Relaxed structures: Cu3O2Se

Hydrostatic pressure was applied to Cu3O2Se. The atoms and the lattice relaxed at each pressure.

Cu3O2Se (P-6m2), at 2.5 GPa, relaxed in PBEsol (GPAW):
{"group": "P-6m2", "cell": {"a": 3.448, "c": 15.301}, "sites": [["Cu", "1d", "1/3", "2/3", 0.5], ["Cu", "1e", "2/3", "1/3", 0], ["Cu", "2h", "1/3", "2/3", 0.1276], ["Cu", "2i", "2/3", "1/3", 0.3703], ["O", "1c", "1/3", "2/3", 0], ["O", "1f", "2/3", "1/3", 0.5], ["O", "2g", 0, 0, 0.3229], ["Se", "2g", 0, 0, 0.2029]]}

Cu3O2Se (P-6m2), at 5 GPa, relaxed in PBEsol (GPAW):
{"group": "P-6m2", "cell": {"a": 3.424, "c": 15.218}, "sites": [["Cu", "1d", "1/3", "2/3", 0.5], ["Cu", "1e", "2/3", "1/3", 0], ["Cu", "2h", "1/3", "2/3", 0.1276], ["Cu", "2i", "2/3", "1/3", 0.37], ["O", "1c", "1/3", "2/3", 0], ["O", "1f", "2/3", "1/3", 0.5], ["O", "2g", 0, 0, 0.3238], ["Se", "2g", 0, 0, 0.2035]]}

Cu3O2Se (P-6m2), at 7.5 GPa, relaxed in PBEsol (GPAW):
{"group": "P-6m2", "cell": {"a": 3.402, "c": 15.138}, "sites": [["Cu", "1d", "1/3", "2/3", 0.5], ["Cu", "1e", "2/3", "1/3", 0], ["Cu", "2h", "1/3", "2/3", 0.1276], ["Cu", "2i", "2/3", "1/3", 0.3697], ["O", "1c", "1/3", "2/3", 0], ["O", "1f", "2/3", "1/3", 0.5], ["O", "2g", 0, 0, 0.3247], ["Se", "2g", 0, 0, 0.2039]]}
